Cubic LaNiIn3 from first principles

The starting structure is that of GdRuGa3 (Pm-3m), with Ru replaced by Ni, Ga replaced by In, and Gd replaced by La.

Method
VASP relaxed the atoms and the lattice in PBE, with PBE PAW potentials (Ni_pv, In_d, La), a 520 eV cutoff, Gaussian smearing of 0.1 eV and 4×4×4 k-points along the computed cell's own vectors. The spins are collinear and spin–orbit coupling is left out, so no moment has an orbital part. An atom's moment is the part within a sphere round it, so the atoms' moments needn't add up to the cell's.

Computing times, on virtual CPUs of a shared Intel Xeon server
Method | k-points | Work | Runs | Total CPU time
PBE (VASP) | 4×4×4 | 1 cell of 15 atoms, relaxed | 3 | 2.2 h
A total includes any relaxation, mostly from another method's geometry, and further runs for band edges, spin states, other properties or references, whose cells and meshes can differ.

The PBE formation energy is against the pure elements, each relaxed by the same method, and has no fitted corrections. In a test on known compounds, such values lay typically 0.05 eV per atom from measured enthalpies, and over 0.18 in one case of ten. It doesn't show whether the crystal is stable against other compounds.

Structure
The crystal is cubic (Pm-3m). Its 15-atom cell in POSCAR format:
LaNiIn3
1.0
7.0316 0 0
0 7.0316 0
0 0 7.0316
Ni In La
3 9 3
Direct
0 0 0.5
0 0.5 0
0.5 0 0
0.5 0.5 0.5
0.2125 0.2125 0.7875
0.2125 0.7875 0.2125
0.7875 0.2125 0.2125
0.7875 0.7875 0.7875
0.7875 0.7875 0.2125
0.7875 0.2125 0.7875
0.2125 0.7875 0.7875
0.2125 0.2125 0.2125
0.5 0.5 0
0.5 0 0.5
0 0.5 0.5

Spin moments in μB, in the same order of atoms:
PBE: 0.00 0.00 0.00 0.00 0.00 0.00 0.00 0.00 0.00 0.00 0.00 0.00 0.00 0.00 0.00

Results
Property | Method and value
Net spin moment of the 15-atom cell | PBE gives 0.00 μB
Formation energy | PBE gives −0.334 eV/atom
Volume | PBE gives 23.18 Å³ per atom

In PBE the state given has no atom with a moment of 0.1 μB or more, and no gap or one of under 0.1 eV. Its spins started with sizes of 1.5 μB on Ni. The crystal was first relaxed from a start with parallel spins, and one other pattern of signs was then tried at that geometry. That ended with much the same moments as the first. An order that wasn't tried may lie lower. The relaxation kept the symmetry of the atoms and their starting spins. Any distortions of under 0.02 Å were then averaged out.